Relaxed structures: Zr2CS

The amount of N in Zr2CS was varied, by putting it in place of one C atom in cells of 32 and 16 atoms. In each cell the atoms and the lattice relaxed.

N substituting for C in Zr2CS (P63/mmc), 12.5% N, relaxed in r2SCAN (VASP):
{"group": "P-3m1", "cell": {"a": 6.85, "c": 12.162}, "sites": [["C", "1a", 0, 0, 0], ["C", "3e", 0, 0.5, 0], ["C", "3f", 0, 0.5, 0.5], ["N", "1b", 0, 0, 0.5], ["S", "2d", "1/3", "2/3", 0.2523], ["S", "6i", 0.1663, 0.3326, 0.7494], ["Zr", "2d", "1/3", "2/3", 0.6008], ["Zr", "2d", "1/3", "2/3", 0.8997], ["Zr", "6i", 0.1664, 0.3329, 0.1007], ["Zr", "6i", 0.1672, 0.3344, 0.4008]]}

N substituting for C in Zr2CS (P63/mmc), 12.5% N, relaxed in PBEsol (Quantum ESPRESSO):
{"group": "P-3m1", "cell": {"a": 6.765, "c": 12.069}, "sites": [["C", "1a", 0, 0, 0], ["C", "3e", 0, 0.5, 0], ["C", "3f", 0, 0.5, 0.5], ["N", "1b", 0, 0, 0.5], ["S", "2d", "1/3", "2/3", 0.2522], ["S", "6i", 0.1664, 0.3327, 0.7495], ["Zr", "2d", "1/3", "2/3", 0.6014], ["Zr", "2d", "1/3", "2/3", 0.8987], ["Zr", "6i", 0.1666, 0.3331, 0.1015], ["Zr", "6i", 0.1666, 0.3332, 0.3999]]}

N substituting for C in Zr2CS (P63/mmc), 25% N, relaxed in r2SCAN (VASP):
16
Lattice="3.4236 0 0 -1.7118 2.965 0 0 0 24.254" pbc="T T T"
C 0 0 0.039
Zr 0 1.977 1.258
S 1.712 0.988 3.105
Zr 0 1.977 4.902
N 0 0 6.064
Zr 1.712 0.988 7.225
S 0 1.977 9.022
Zr 1.712 0.988 10.869
C 0 0 12.088
Zr 0 1.977 13.311
S 1.712 0.988 15.139
Zr 0 1.977 16.965
C 0 0 18.191
Zr 1.712 0.988 19.416
S 0 1.977 21.242
Zr 1.712 0.988 23.07

N substituting for C in Zr2CS (P63/mmc), 25% N, relaxed in PBEsol (Quantum ESPRESSO):
16
Lattice="3.3807 0 0 -1.6903 2.9277 0 0 0 24.0722" pbc="T T T"
C 0 0 0.036
Zr 0 1.952 1.261
S 1.69 0.976 3.075
Zr 0 1.952 4.853
N 0 0 6.018
Zr 1.69 0.976 7.183
S 0 1.952 8.961
Zr 1.69 0.976 10.775
C 0 0 12
Zr 0 1.952 13.224
S 1.69 0.976 15.027
Zr 0 1.952 16.827
C 0 0 18.054
Zr 1.69 0.976 19.281
S 0 1.952 21.082
Zr 1.69 0.976 22.884
